Relaxed structures: Pb3Sn3STe5

A uniaxial stress strained Pb3Sn3STe5 along [001]. Positive strain is tensile. Indices refer to the conventional cell of the ordered crystal (Pmmm). The atoms and the rest of the lattice relaxed, so that the only stress is the imposed one.

Pb3Sn3STe5 (Pmmm), unstable to distortion according to a learned potential, relaxed in PBE:
{"group": "Pmmm", "cell": {"a": 4.52, "b": 6.436, "c": 13.573}, "sites": [["Pb", "1c", 0, 0, 0.5], ["Pb", "2q", 0, 0, 0.1673], ["S", "1g", 0, 0.5, 0.5], ["Sn", "1f", 0.5, 0.5, 0], ["Sn", "2t", 0.5, 0.5, 0.3512], ["Te", "1b", 0.5, 0, 0], ["Te", "2r", 0, 0.5, 0.1748], ["Te", "2s", 0.5, 0, 0.3345]]}

Pb3Sn3STe5 (Pmmm), unstable to distortion according to a learned potential, relaxed in r2SCAN+rVV10:
{"group": "Pmmm", "cell": {"a": 4.47, "b": 6.353, "c": 13.408}, "sites": [["Pb", "1c", 0, 0, 0.5], ["Pb", "2q", 0, 0, 0.1673], ["S", "1g", 0, 0.5, 0.5], ["Sn", "1f", 0.5, 0.5, 0], ["Sn", "2t", 0.5, 0.5, 0.351], ["Te", "1b", 0.5, 0, 0], ["Te", "2r", 0, 0.5, 0.1749], ["Te", "2s", 0.5, 0, 0.3344]]}

Pb3Sn3STe5 (Pmmm), -0.75% uniaxial strain along [001], relaxed in r2SCAN:
{"group": "Pmmm", "cell": {"a": 4.517, "b": 6.399, "c": 13.402}, "sites": [["Pb", "1c", 0, 0, 0.5], ["Pb", "2q", 0, 0, 0.1674], ["S", "1g", 0, 0.5, 0.5], ["Sn", "1f", 0.5, 0.5, 0], ["Sn", "2t", 0.5, 0.5, 0.3509], ["Te", "1b", 0.5, 0, 0], ["Te", "2r", 0, 0.5, 0.1747], ["Te", "2s", 0.5, 0, 0.3346]]}

Pb3Sn3STe5 (Pmmm), -0.75% uniaxial strain along [001], relaxed in PBE:
{"group": "Pmmm", "cell": {"a": 4.54, "b": 6.437, "c": 13.472}, "sites": [["Pb", "1c", 0, 0, 0.5], ["Pb", "2q", 0, 0, 0.1673], ["S", "1g", 0, 0.5, 0.5], ["Sn", "1f", 0.5, 0.5, 0], ["Sn", "2t", 0.5, 0.5, 0.3512], ["Te", "1b", 0.5, 0, 0], ["Te", "2r", 0, 0.5, 0.1748], ["Te", "2s", 0.5, 0, 0.3344]]}

Pb3Sn3STe5 (Pmmm), +0.75% uniaxial strain along [001], relaxed in r2SCAN:
{"group": "Pmmm", "cell": {"a": 4.478, "b": 6.4, "c": 13.605}, "sites": [["Pb", "1c", 0, 0, 0.5], ["Pb", "2q", 0, 0, 0.1674], ["S", "1g", 0, 0.5, 0.5], ["Sn", "1f", 0.5, 0.5, 0], ["Sn", "2t", 0.5, 0.5, 0.3507], ["Te", "1b", 0.5, 0, 0], ["Te", "2r", 0, 0.5, 0.1745], ["Te", "2s", 0.5, 0, 0.3347]]}

Pb3Sn3STe5 (Pmmm), +0.75% uniaxial strain along [001], relaxed in PBE:
{"group": "Pmmm", "cell": {"a": 4.5, "b": 6.436, "c": 13.675}, "sites": [["Pb", "1c", 0, 0, 0.5], ["Pb", "2q", 0, 0, 0.1673], ["S", "1g", 0, 0.5, 0.5], ["Sn", "1f", 0.5, 0.5, 0], ["Sn", "2t", 0.5, 0.5, 0.3511], ["Te", "1b", 0.5, 0, 0], ["Te", "2r", 0, 0.5, 0.1747], ["Te", "2s", 0.5, 0, 0.3345]]}

Pb3Sn3STe5 (Pmmm), +1.5% uniaxial strain along [001], relaxed in r2SCAN:
{"group": "Pmmm", "cell": {"a": 4.459, "b": 6.399, "c": 13.706}, "sites": [["Pb", "1c", 0, 0, 0.5], ["Pb", "2q", 0, 0, 0.1674], ["S", "1g", 0, 0.5, 0.5], ["Sn", "1f", 0.5, 0.5, 0], ["Sn", "2t", 0.5, 0.5, 0.3506], ["Te", "1b", 0.5, 0, 0], ["Te", "2r", 0, 0.5, 0.1744], ["Te", "2s", 0.5, 0, 0.3347]]}

Pb3Sn3STe5 (Pmmm), +1.5% uniaxial strain along [001], relaxed in PBE:
{"group": "Pmmm", "cell": {"a": 4.481, "b": 6.436, "c": 13.777}, "sites": [["Pb", "1c", 0, 0, 0.5], ["Pb", "2q", 0, 0, 0.1673], ["S", "1g", 0, 0.5, 0.5], ["Sn", "1f", 0.5, 0.5, 0], ["Sn", "2t", 0.5, 0.5, 0.3511], ["Te", "1b", 0.5, 0, 0], ["Te", "2r", 0, 0.5, 0.1746], ["Te", "2s", 0.5, 0, 0.3345]]}

Pb3Sn3STe5 (Pmmm), +1.5% uniaxial strain along [001], relaxed in r2SCAN+rVV10:
{"group": "Pmmm", "cell": {"a": 4.429, "b": 6.352, "c": 13.61}, "sites": [["Pb", "1c", 0, 0, 0.5], ["Pb", "2q", 0, 0, 0.1673], ["S", "1g", 0, 0.5, 0.5], ["Sn", "1f", 0.5, 0.5, 0], ["Sn", "2t", 0.5, 0.5, 0.3509], ["Te", "1b", 0.5, 0, 0], ["Te", "2r", 0, 0.5, 0.1747], ["Te", "2s", 0.5, 0, 0.3345]]}

Pb3Sn3STe5 (Pmmm), +1.5% uniaxial strain along [001], other dimensions held, relaxed in r2SCAN:
{"group": "Pmmm", "cell": {"a": 4.498, "b": 6.4, "c": 13.706}, "sites": [["Pb", "1c", 0, 0, 0.5], ["Pb", "2q", 0, 0, 0.1674], ["S", "1g", 0, 0.5, 0.5], ["Sn", "1f", 0.5, 0.5, 0], ["Sn", "2t", 0.5, 0.5, 0.3506], ["Te", "1b", 0.5, 0, 0], ["Te", "2r", 0, 0.5, 0.1744], ["Te", "2s", 0.5, 0, 0.3347]]}

Pb3Sn3STe5 (Pmmm), +1.5% uniaxial strain along [001], other dimensions held, relaxed in PBE:
{"group": "Pmmm", "cell": {"a": 4.52, "b": 6.436, "c": 13.777}, "sites": [["Pb", "1c", 0, 0, 0.5], ["Pb", "2q", 0, 0, 0.1673], ["S", "1g", 0, 0.5, 0.5], ["Sn", "1f", 0.5, 0.5, 0], ["Sn", "2t", 0.5, 0.5, 0.351], ["Te", "1b", 0.5, 0, 0], ["Te", "2r", 0, 0.5, 0.1745], ["Te", "2s", 0.5, 0, 0.3345]]}
